Crystal record: FeNiSbI (P3m1)

FeNiSbI was derived from FeNiAsBr (P3m1; itself made from NiTe by substitution) by replacing As by Sb, then replacing Br by I.

How was it computed?
PBEsol: plane-wave DFT (VASP), gave the structure
PET-OMat-S: machine-learned potential, relaxed for itself
LAK: meta-GGA DFT (VASP), at the PBEsol geometry

Computing times, on virtual CPUs of a shared server
Method | k-points | One run
PBEsol (VASP) | 11×11×7 | 4.2 min on 2 CPUs
LAK (VASP) | 11×11×7 | 20 min on 4 CPUs
PET-OMat-S | n/a | under 1 s on 1 CPU
One run is the wall time to compute the 4-atom cell from scratch, at fixed geometry with those k-points, plus any analysis of its bands, orbitals and charges, which differs between methods.

A machine-learned potential finds that this structure, once disturbed, distorts and gains at least 101 meV per atom. The density of states is a broadened average over interpolated bands, and can be 20% or more from the value at the Fermi level itself. The formation energy's elemental references include the I2 molecule. The Fermi velocity is from interpolated bands, which at times puts it 10 to 20% too low. The spins were started parallel, and another order may lie lower.

Where are the atoms?
The crystal is trigonal (P3m1). Its primitive cell in POSCAR format:
FeNiSbI
1.0
3.929 0 0
-1.9645 3.4026 0
0 0 5.3112
Fe Ni Sb I
1 1 1 1
Direct
0 0 0.009
0 0 0.4854
0.3333 0.6667 0.2426
0.6667 0.3333 0.763

What is known of its stability?
At 0 K, PET-OMat-S finds it unstable against strain. In PBEsol it is unstable against its elements.

What does the calculation predict?
Property | Method and value
Formation energy (eV/atom) | PBEsol gives 0.103, PET-OMat-S gives 0.183
Spin moment per atom (μB) | PBEsol gives 0.28, LAK gives 0.54
Volume per atom (Å³) | PBEsol gives 17.75, PET-OMat-S gives 20.29
Density of states at E_F (states/eV per atom) | PBEsol gives 1.01, LAK gives 0.77
Mean Fermi velocity (10⁵ m/s) | PBEsol gives 2.3, LAK gives 3.1

It has no band gap in PBEsol, and the states at the Fermi level are mainly Fe d and Ni d.